Relaxed structures: Ta2W2Mo

Films of Ta2W2Mo were cut with (0001), (11-20) or (10-11) faces. Each has the bulk's composition, and bare surfaces. Indices refer to the conventional cell of the ordered crystal (R-3m). The in-plane lattice was held at the bulk's, and all atoms relaxed.

Ta2W2Mo (R-3m), relaxed in r2SCAN+SOC:
{"group": "R-3m", "cell": {"a": 4.55, "c": 13.827}, "sites": [["Mo", "3a", 0, 0, 0], ["Ta", "6c", 0, 0, 0.2006], ["W", "6c", 0, 0, 0.4009]]}

The (0001) surface of Ta2W2Mo (R-3m), 13.7 Å film, relaxed in r2SCAN:
15
Lattice="4.5487 0 0 -2.2743 3.9393 0 0 0 25.8051" pbc="T T F"
Ta 0 0 6.646
W 0 2.626 7.47
Mo 2.274 1.313 8.197
W 0 0 9.227
Ta 0 2.626 10.105
Ta 2.274 1.313 11.075
W 0 0 11.982
Mo 0 2.626 12.903
W 2.274 1.313 13.823
Ta 0 0 14.73
Ta 0 2.626 15.7
W 2.274 1.313 16.578
Mo 0 0 17.608
W 0 2.626 18.335
Ta 2.274 1.313 19.159

The (0001) surface of Ta2W2Mo (R-3m), 13.7 Å film, relaxed in PBEsol:
15
Lattice="4.5206 0 0 -2.2603 3.915 0 0 0 25.8051" pbc="T T F"
Ta 0 0 6.676
W 0 2.61 7.494
Mo 2.26 1.305 8.215
W 0 0 9.247
Ta 0 2.61 10.12
Ta 2.26 1.305 11.079
W 0 0 11.991
Mo 0 2.61 12.903
W 2.26 1.305 13.814
Ta 0 0 14.726
Ta 0 2.61 15.685
W 2.26 1.305 16.559
Mo 0 0 17.59
W 0 2.61 18.311
Ta 2.26 1.305 19.129

The (0001) surface of Ta2W2Mo (R-3m), 13.7 Å film, relaxed in r2SCAN+SOC:
15
Lattice="4.55 0 0 -2.275 3.9404 0 0 0 25.8051" pbc="T T F"
Ta 0 0 6.647
W 0 2.627 7.473
Mo 2.275 1.313 8.197
W 0 0 9.233
Ta 0 2.627 10.11
Ta 2.275 1.313 11.073
W 0 0 11.983
Mo 0 2.627 12.903
W 2.275 1.313 13.823
Ta 0 0 14.732
Ta 0 2.627 15.695
W 2.275 1.313 16.572
Mo 0 0 17.608
W 0 2.627 18.332
Ta 2.275 1.313 19.158

The (11-20) surface of Ta2W2Mo (R-3m), 9.0 Å film, relaxed in r2SCAN:
20
Lattice="6.9893 -0.0039 0 -1.0659 5.1985 0 0 0 19.7854" pbc="T T F"
Ta 4.818 0.515 6.448
Ta 1.106 4.679 6.448
W 0.38 1.594 6.58
Mo 2.962 2.597 6.588
W 5.544 3.6 6.58
Mo 0 0 8.738
W 2.593 1.018 8.732
W 3.331 4.176 8.732
Ta 5.161 2.074 8.757
Ta 0.763 3.121 8.757
Ta 4.79 0.52 11.028
Mo 2.962 2.597 11.048
Ta 1.133 4.675 11.028
W 0.369 1.579 11.054
W 5.554 3.616 11.054
Mo 0 0 13.198
W 2.582 1.003 13.205
W 3.341 4.192 13.205
Ta 5.133 2.078 13.338
Ta 0.79 3.117 13.338

The (11-20) surface of Ta2W2Mo (R-3m), 9.0 Å film, relaxed in PBEsol:
20
Lattice="6.951 -0.0093 0 -1.0641 5.1719 0 0 0 19.7854" pbc="T T F"
Ta 4.788 0.509 6.476
Ta 1.099 4.653 6.476
W 0.377 1.58 6.599
Mo 2.943 2.581 6.608
W 5.51 3.583 6.599
Mo 0 0 8.747
W 2.574 1.013 8.741
W 3.313 4.149 8.741
Ta 5.13 2.059 8.765
Ta 0.757 3.104 8.765
Ta 4.765 0.513 11.02
W 0.369 1.568 11.045
Mo 2.943 2.581 11.038
W 5.518 3.595 11.045
Ta 1.122 4.65 11.02
Mo 0 0 13.177
W 2.566 1.001 13.187
W 3.321 4.161 13.187
Ta 5.106 2.063 13.31
Ta 0.781 3.1 13.31

The (11-20) surface of Ta2W2Mo (R-3m), 9.0 Å film, relaxed in r2SCAN+SOC:
20
Lattice="6.9889 -0.0011 0 -1.0638 5.1972 0 0 0 19.7854" pbc="T T F"
Ta 4.814 0.521 6.451
Ta 1.111 4.675 6.451
W 0.38 1.59 6.585
Mo 2.963 2.598 6.589
W 5.545 3.606 6.585
Mo 0 0 8.74
W 2.593 1.02 8.733
W 3.332 4.176 8.733
Ta 5.161 2.074 8.758
Ta 0.764 3.122 8.758
Ta 4.79 0.522 11.027
Mo 2.963 2.598 11.046
Ta 1.135 4.674 11.027
W 0.37 1.578 11.053
W 5.555 3.618 11.053
Mo 0 0 13.196
W 2.582 1.008 13.2
W 3.343 4.188 13.2
Ta 5.137 2.076 13.335
Ta 0.788 3.12 13.335

The (10-11) surface of Ta2W2Mo (R-3m), 11.3 Å film, relaxed in r2SCAN:
15
Lattice="5.3066 0.0021 0 -1.9511 4.109 0 0 0 23.5534" pbc="T T F"
W 1.481 0.703 6.721
Ta 2.488 3.699 7.226
Mo 0.039 2.536 7.988
Ta 2.893 1.374 8.725
W 0.467 0.222 9.521
W 1.46 3.211 10.248
Ta -0.94 2.072 11.024
Mo 1.953 0.927 11.777
Ta 2.895 3.892 12.529
W 0.495 2.753 13.305
W 3.439 1.633 14.033
Ta 1.013 0.481 14.828
Mo 1.916 3.428 15.566
Ta -0.532 2.265 16.327
W 2.426 1.152 16.832

The (10-11) surface of Ta2W2Mo (R-3m), 11.3 Å film, relaxed in PBEsol:
15
Lattice="5.2802 0.0051 0 -1.9391 4.0836 0 0 0 23.5534" pbc="T T F"
W 1.471 0.699 6.758
Ta 2.466 3.673 7.249
Mo 0.034 2.518 8.012
Ta 2.887 1.371 8.754
W 0.473 0.225 9.534
W 1.454 3.192 10.259
Ta -0.933 2.059 11.03
Mo 1.944 0.923 11.777
Ta 2.882 3.871 12.524
W 0.495 2.737 13.294
W 3.414 1.621 14.02
Ta 1.001 0.475 14.8
Mo 1.915 3.412 15.542
Ta -0.517 2.257 16.304
W 2.416 1.147 16.796

The (10-11) surface of Ta2W2Mo (R-3m), 11.3 Å film, relaxed in r2SCAN+SOC:
15
Lattice="5.305 0.0006 0 -1.9517 4.1101 0 0 0 23.5534" pbc="T T F"
W 1.481 0.703 6.72
Ta 2.466 3.69 7.222
Mo 0.032 2.534 7.988
Ta 2.894 1.374 8.731
W 0.468 0.222 9.517
W 1.458 3.211 10.248
Ta -0.942 2.071 11.025
Mo 1.952 0.927 11.777
Ta 2.895 3.893 12.529
W 0.495 2.754 13.305
W 3.436 1.632 14.037
Ta 1.011 0.48 14.823
Mo 1.921 3.431 15.566
Ta -0.513 2.275 16.332
W 2.424 1.151 16.833
